Relaxed structures: RbK2P

Films of RbK2P with (110) faces were cut to different thicknesses. Each has the bulk's composition, and bare surfaces. Indices refer to the conventional cell of the ordered crystal (Fm-3m). The in-plane lattice was held at the bulk's, and all atoms relaxed.

RbK2P (Fm-3m), relaxed in r2SCAN+SOC:
{"group": "Fm-3m", "cell": {"a": 7.987}, "sites": [["K", "8c", 0.25, 0.25, 0.25], ["P", "4b", 0, 0, 0.5], ["Rb", "4a", 0, 0, 0]]}

The (110) surface of RbK2P (Fm-3m), 8.4 Å film, relaxed in HSE06:
12
Lattice="5.6791 0 0 0 8.0315 0 0 0 18.5968" pbc="T T F"
K 0 1.65 6.041
K 0 6.381 6.041
P 2.84 0 6.645
Rb 2.84 4.016 6.762
Rb 0 0 9.298
K 2.84 1.898 9.298
P 0 4.016 9.298
K 2.84 6.133 9.298
Rb 2.84 4.016 11.835
P 2.84 0 11.952
K 0 1.65 12.555
K 0 6.381 12.555

The (110) surface of RbK2P (Fm-3m), 8.4 Å film, relaxed in PBEsol:
12
Lattice="5.609 0 0 0 7.9323 0 0 0 18.5968" pbc="T T F"
K 0 1.641 6.062
K 0 6.292 6.062
P 2.805 0 6.692
Rb 2.805 3.966 6.782
Rb 0 0 9.298
K 2.805 1.883 9.298
P 0 3.966 9.298
K 2.805 6.049 9.298
Rb 2.805 3.966 11.815
P 2.805 0 11.905
K 0 1.641 12.535
K 0 6.292 12.535

The (110) surface of RbK2P (Fm-3m), 8.4 Å film, relaxed in r2SCAN:
12
Lattice="5.6474 0 0 0 7.9866 0 0 0 18.5968" pbc="T T F"
K 0 1.649 6.039
K 0 6.338 6.039
P 2.824 0 6.663
Rb 2.824 3.993 6.784
Rb 0 0 9.298
K 2.824 1.894 9.298
P 0 3.993 9.298
K 2.824 6.092 9.298
Rb 2.824 3.993 11.813
P 2.824 0 11.934
K 0 1.649 12.558
K 0 6.338 12.558

The (110) surface of RbK2P (Fm-3m), 8.4 Å film, relaxed in r2SCAN+SOC:
12
Lattice="5.6474 0 0 0 7.9866 0 0 0 18.5968" pbc="T T F"
K 0 1.649 6.039
K 0 6.338 6.039
P 2.824 0 6.663
Rb 2.824 3.993 6.784
Rb 0 0 9.298
K 2.824 1.894 9.298
P 0 3.993 9.298
K 2.824 6.092 9.298
Rb 2.824 3.993 11.813
P 2.824 0 11.934
K 0 1.649 12.557
K 0 6.338 12.557

The (110) surface of RbK2P (Fm-3m), 11.2 Å film, relaxed in HSE06:
16
Lattice="5.6791 0 0 0 8.0315 0 0 0 21.3952" pbc="T T F"
K 0 1.713 6.021
K 0 6.318 6.021
P 2.84 0 6.775
Rb 2.84 4.016 6.751
Rb 0 0 8.984
P 0 4.016 8.972
K 2.84 1.994 9.43
K 2.84 6.038 9.43
K 0 2.022 11.965
K 0 6.01 11.965
P 2.84 0 12.424
Rb 2.84 4.016 12.411
Rb 0 0 14.644
P 0 4.016 14.62
K 2.84 2.302 15.374
K 2.84 5.729 15.374

The (110) surface of RbK2P (Fm-3m), 11.2 Å film, relaxed in PBEsol:
16
Lattice="5.609 0 0 0 7.9323 0 0 0 21.3952" pbc="T T F"
K 0 1.706 6.037
K 0 6.226 6.037
P 2.805 0 6.83
Rb 2.805 3.966 6.808
Rb 0 0 8.963
P 0 3.966 8.984
K 2.805 1.97 9.464
K 2.805 5.963 9.464
K 0 1.997 11.931
K 0 5.936 11.931
P 2.805 0 12.411
Rb 2.805 3.966 12.432
Rb 0 0 14.587
P 0 3.966 14.565
K 2.805 2.26 15.359
K 2.805 5.672 15.359

The (110) surface of RbK2P (Fm-3m), 11.2 Å film, relaxed in r2SCAN:
16
Lattice="5.6474 0 0 0 7.9866 0 0 0 21.3952" pbc="T T F"
K 0 1.706 6.039
K 0 6.28 6.039
P 2.824 0 6.797
Rb 2.824 3.993 6.789
Rb 0 0 9.013
P 0 3.993 9.011
K 2.824 1.979 9.444
K 2.824 6.008 9.444
K 0 2.015 11.951
K 0 5.972 11.951
P 2.824 0 12.384
Rb 2.824 3.993 12.382
Rb 0 0 14.607
P 0 3.993 14.598
K 2.824 2.287 15.356
K 2.824 5.7 15.356

The (110) surface of RbK2P (Fm-3m), 11.2 Å film, relaxed in r2SCAN+SOC:
16
Lattice="5.6474 0 0 0 7.9866 0 0 0 21.3952" pbc="T T F"
K 0 1.706 6.039
K 0 6.28 6.039
P 2.824 0 6.797
Rb 2.824 3.993 6.789
Rb 0 0 9.013
P 0 3.993 9.01
K 2.824 1.979 9.444
K 2.824 6.008 9.444
K 0 2.015 11.951
K 0 5.972 11.951
P 2.824 0 12.385
Rb 2.824 3.993 12.383
Rb 0 0 14.606
P 0 3.993 14.598
K 2.824 2.287 15.356
K 2.824 5.7 15.356

The (110) surface of RbK2P (Fm-3m), 14.0 Å film, relaxed in HSE06:
20
Lattice="5.6791 0 0 0 8.0315 0 0 0 24.1936" pbc="T T F"
K 0 1.685 5.957
K 0 6.346 5.957
P 2.84 0 6.658
Rb 2.84 4.016 6.74
Rb 0 0 9.038
P 0 4.016 9.105
K 2.84 1.942 9.326
K 2.84 6.089 9.326
P 2.84 0 12.097
K 0 1.915 12.097
Rb 2.84 4.016 12.097
K 0 6.117 12.097
K 2.84 1.942 14.868
K 2.84 6.089 14.868
P 0 4.016 15.088
Rb 0 0 15.155
P 2.84 0 17.535
Rb 2.84 4.016 17.453
K 0 1.685 18.237
K 0 6.346 18.237

The (110) surface of RbK2P (Fm-3m), 14.0 Å film, relaxed in PBEsol:
20
Lattice="5.609 0 0 0 7.9323 0 0 0 24.1936" pbc="T T F"
K 0 1.678 5.989
K 0 6.255 5.989
P 2.805 0 6.732
Rb 2.805 3.966 6.813
Rb 0 0 9.039
P 0 3.966 9.143
K 2.805 1.918 9.368
K 2.805 6.014 9.368
P 2.805 0 12.097
K 0 1.883 12.097
Rb 2.805 3.966 12.097
K 0 6.049 12.097
K 2.805 1.918 14.826
K 2.805 6.014 14.826
P 0 3.966 15.05
Rb 0 0 15.154
Rb 2.805 3.966 17.381
P 2.805 0 17.462
K 0 1.678 18.205
K 0 6.255 18.205

The (110) surface of RbK2P (Fm-3m), 14.0 Å film, relaxed in r2SCAN:
20
Lattice="5.6474 0 0 0 7.9866 0 0 0 24.1936" pbc="T T F"
K 0 1.68 5.984
K 0 6.306 5.984
P 2.824 0 6.694
Rb 2.824 3.993 6.776
Rb 0 0 9.075
P 0 3.993 9.14
K 2.824 1.937 9.344
K 2.824 6.05 9.344
P 2.824 0 12.097
K 0 1.919 12.097
Rb 2.824 3.993 12.097
K 0 6.068 12.097
K 2.824 1.937 14.85
K 2.824 6.05 14.85
Rb 0 0 15.118
P 0 3.993 15.053
Rb 2.824 3.993 17.418
P 2.824 0 17.5
K 0 1.68 18.21
K 0 6.306 18.21

The (110) surface of RbK2P (Fm-3m), 14.0 Å film, relaxed in r2SCAN+SOC:
20
Lattice="5.6474 0 0 0 7.9866 0 0 0 24.1936" pbc="T T F"
K 0 1.68 5.983
K 0 6.306 5.983
P 2.824 0 6.693
Rb 2.824 3.993 6.778
Rb 0 0 9.074
P 0 3.993 9.14
K 2.824 1.937 9.344
K 2.824 6.05 9.344
P 2.824 0 12.097
K 0 1.918 12.097
Rb 2.824 3.993 12.097
K 0 6.068 12.097
K 2.824 1.937 14.85
K 2.824 6.05 14.85
Rb 0 0 15.119
P 0 3.993 15.054
Rb 2.824 3.993 17.415
P 2.824 0 17.5
K 0 1.68 18.21
K 0 6.306 18.21

The (110) surface of RbK2P (Fm-3m), 16.8 Å film, relaxed in HSE06:
24
Lattice="5.6791 0 0 0 8.0315 0 0 0 26.992" pbc="T T F"
K 0 1.709 5.916
K 0 6.323 5.916
P 2.84 0 6.671
Rb 2.84 4.016 6.706
Rb 0 0 8.89
P 0 4.016 8.943
K 2.84 1.989 9.363
K 2.84 6.042 9.363
K 0 2.043 11.847
K 0 5.988 11.847
P 2.84 0 12.223
Rb 2.84 4.016 12.479
Rb 0 0 14.513
P 0 4.016 14.769
K 2.84 1.972 15.145
K 2.84 6.059 15.145
K 0 2.027 17.629
K 0 6.005 17.629
P 2.84 0 18.049
Rb 2.84 4.016 18.102
Rb 0 0 20.286
P 0 4.016 20.321
K 2.84 2.307 21.076
K 2.84 5.725 21.076

The (110) surface of RbK2P (Fm-3m), 16.8 Å film, relaxed in PBEsol:
24
Lattice="5.609 0 0 0 7.9323 0 0 0 26.992" pbc="T T F"
K 0 1.702 5.952
K 0 6.23 5.952
P 2.805 0 6.75
Rb 2.805 3.966 6.775
Rb 0 0 8.895
P 0 3.966 8.973
K 2.805 1.969 9.414
K 2.805 5.964 9.414
K 0 2.021 11.842
K 0 5.911 11.842
P 2.805 0 12.245
Rb 2.805 3.966 12.52
Rb 0 0 14.472
P 0 3.966 14.747
K 2.805 1.945 15.15
K 2.805 5.987 15.15
K 0 1.998 17.578
K 0 5.935 17.578
P 2.805 0 18.019
Rb 2.805 3.966 18.097
Rb 0 0 20.217
P 0 3.966 20.242
K 2.805 2.264 21.04
K 2.805 5.669 21.04

The (110) surface of RbK2P (Fm-3m), 16.8 Å film, relaxed in r2SCAN:
24
Lattice="5.6474 0 0 0 7.9866 0 0 0 26.992" pbc="T T F"
K 0 1.701 5.953
K 0 6.286 5.953
P 2.824 0 6.712
Rb 2.824 3.993 6.751
Rb 0 0 8.946
P 0 3.993 8.999
K 2.824 1.976 9.384
K 2.824 6.01 9.384
K 0 2.022 11.882
K 0 5.965 11.882
P 2.824 0 12.221
Rb 2.824 3.993 12.431
Rb 0 0 14.561
P 0 3.993 14.771
K 2.824 1.971 15.11
K 2.824 6.015 15.11
K 0 2.017 17.608
K 0 5.97 17.608
P 2.824 0 17.993
Rb 2.824 3.993 18.046
Rb 0 0 20.241
P 0 3.993 20.28
K 2.824 2.292 21.039
K 2.824 5.694 21.039

The (110) surface of RbK2P (Fm-3m), 16.8 Å film, relaxed in r2SCAN+SOC:
24
Lattice="5.6474 0 0 0 7.9866 0 0 0 26.992" pbc="T T F"
K 0 1.702 5.948
K 0 6.285 5.948
P 2.824 0 6.709
Rb 2.824 3.993 6.751
Rb 0 0 8.943
P 0 3.993 8.998
K 2.824 1.977 9.382
K 2.824 6.01 9.382
K 0 2.021 11.881
K 0 5.965 11.881
P 2.824 0 12.22
Rb 2.824 3.993 12.432
Rb 0 0 14.56
P 0 3.993 14.772
K 2.824 1.972 15.111
K 2.824 6.015 15.111
K 0 2.016 17.61
K 0 5.97 17.61
P 2.824 0 17.994
Rb 2.824 3.993 18.049
Rb 0 0 20.241
P 0 3.993 20.283
K 2.824 2.292 21.045
K 2.824 5.695 21.045
